Relaxed structures: Si2C3

In Si2C3 at 2 GPa, every Si atom was replaced by Ge or Sn. Each began in the structure of Si2C3, and the atoms and the lattice relaxed at 2 GPa within its symmetry.

Si2C3 (R3m), at 2 GPa, relaxed in r2SCAN (VASP):
{"group": "R3m", "cell": {"a": 2.806, "c": 40.986}, "sites": [["C", "3a", 0, 0, 0.0122], ["C", "3a", 0, 0, 0.0498], ["C", "3a", 0, 0, 0.189], ["C", "3a", 0, 0, 0.4468], ["C", "3a", 0, 0, 0.6663], ["C", "3a", 0, 0, 0.7924], ["Si", "3a", 0, 0, 0.2349], ["Si", "3a", 0, 0, 0.4007], ["Si", "3a", 0, 0, 0.6191], ["Si", "3a", 0, 0, 0.8387]]}

Si2C3 (R3m), at 2 GPa, relaxed in PBEsol (VASP):
{"group": "R3m", "cell": {"a": 2.793, "c": 41.27}, "sites": [["C", "3a", 0, 0, 0.208], ["C", "3a", 0, 0, 0.3331], ["C", "3a", 0, 0, 0.5531], ["C", "3a", 0, 0, 0.8111], ["C", "3a", 0, 0, 0.9505], ["C", "3a", 0, 0, 0.9877], ["Si", "3a", 0, 0, 0.1617], ["Si", "3a", 0, 0, 0.3801], ["Si", "3a", 0, 0, 0.5991], ["Si", "3a", 0, 0, 0.7656]]}

Si2C3 (R3m), at 2 GPa, relaxed in WC (SIESTA):
{"group": "R3m", "cell": {"a": 2.811, "c": 41.489}, "sites": [["C", "3a", 0, 0, 0.2079], ["C", "3a", 0, 0, 0.3331], ["C", "3a", 0, 0, 0.5531], ["C", "3a", 0, 0, 0.8112], ["C", "3a", 0, 0, 0.9503], ["C", "3a", 0, 0, 0.9876], ["Si", "3a", 0, 0, 0.1618], ["Si", "3a", 0, 0, 0.3801], ["Si", "3a", 0, 0, 0.5991], ["Si", "3a", 0, 0, 0.7657]]}

Ge2C3 (R3m), at 2 GPa, relaxed in r2SCAN (VASP):
{"group": "R3m", "cell": {"a": 2.887, "c": 46.133}, "sites": [["C", "3a", 0, 0, 0.211], ["C", "3a", 0, 0, 0.3263], ["C", "3a", 0, 0, 0.555], ["C", "3a", 0, 0, 0.8172], ["C", "3a", 0, 0, 0.9489], ["C", "3a", 0, 0, 0.9817], ["Ge", "3a", 0, 0, 0.1676], ["Ge", "3a", 0, 0, 0.3705], ["Ge", "3a", 0, 0, 0.5978], ["Ge", "3a", 0, 0, 0.7742]]}

Ge2C3 (R3m), at 2 GPa, relaxed in PBEsol (VASP):
{"group": "R3m", "cell": {"a": 2.867, "c": 45.316}, "sites": [["C", "3a", 0, 0, 0.2107], ["C", "3a", 0, 0, 0.3277], ["C", "3a", 0, 0, 0.5545], ["C", "3a", 0, 0, 0.8151], ["C", "3a", 0, 0, 0.95], ["C", "3a", 0, 0, 0.9833], ["Ge", "3a", 0, 0, 0.1664], ["Ge", "3a", 0, 0, 0.3729], ["Ge", "3a", 0, 0, 0.5982], ["Ge", "3a", 0, 0, 0.7712]]}

Ge2C3 (R3m), at 2 GPa, relaxed in WC (SIESTA):
{"group": "R3m", "cell": {"a": 2.885, "c": 45.911}, "sites": [["C", "3a", 0, 0, 0.2109], ["C", "3a", 0, 0, 0.3272], ["C", "3a", 0, 0, 0.5546], ["C", "3a", 0, 0, 0.8157], ["C", "3a", 0, 0, 0.9497], ["C", "3a", 0, 0, 0.9829], ["Ge", "3a", 0, 0, 0.1669], ["Ge", "3a", 0, 0, 0.3723], ["Ge", "3a", 0, 0, 0.5981], ["Ge", "3a", 0, 0, 0.7719]]}

Sn2C3 (R3m), at 2 GPa, relaxed in r2SCAN (VASP):
{"group": "R3m", "cell": {"a": 3.13, "c": 50.004}, "sites": [["C", "3a", 0, 0, 0.2119], ["C", "3a", 0, 0, 0.3258], ["C", "3a", 0, 0, 0.5552], ["C", "3a", 0, 0, 0.8151], ["C", "3a", 0, 0, 0.952], ["C", "3a", 0, 0, 0.9815], ["Sn", "3a", 0, 0, 0.1676], ["Sn", "3a", 0, 0, 0.3705], ["Sn", "3a", 0, 0, 0.599], ["Sn", "3a", 0, 0, 0.7714]]}

Sn2C3 (R3m), at 2 GPa, relaxed in PBEsol (VASP):
{"group": "R3m", "cell": {"a": 3.094, "c": 49.407}, "sites": [["C", "3a", 0, 0, 0.2118], ["C", "3a", 0, 0, 0.3268], ["C", "3a", 0, 0, 0.5547], ["C", "3a", 0, 0, 0.8135], ["C", "3a", 0, 0, 0.953], ["C", "3a", 0, 0, 0.9828], ["Sn", "3a", 0, 0, 0.1669], ["Sn", "3a", 0, 0, 0.372], ["Sn", "3a", 0, 0, 0.5991], ["Sn", "3a", 0, 0, 0.7694]]}

Sn2C3 (R3m), at 2 GPa, relaxed in WC (SIESTA):
{"group": "R3m", "cell": {"a": 3.117, "c": 49.746}, "sites": [["C", "3a", 0, 0, 0.0171], ["C", "3a", 0, 0, 0.0471], ["C", "3a", 0, 0, 0.1865], ["C", "3a", 0, 0, 0.4452], ["C", "3a", 0, 0, 0.6732], ["C", "3a", 0, 0, 0.7881], ["Sn", "3a", 0, 0, 0.2311], ["Sn", "3a", 0, 0, 0.4008], ["Sn", "3a", 0, 0, 0.6279], ["Sn", "3a", 0, 0, 0.8329]]}
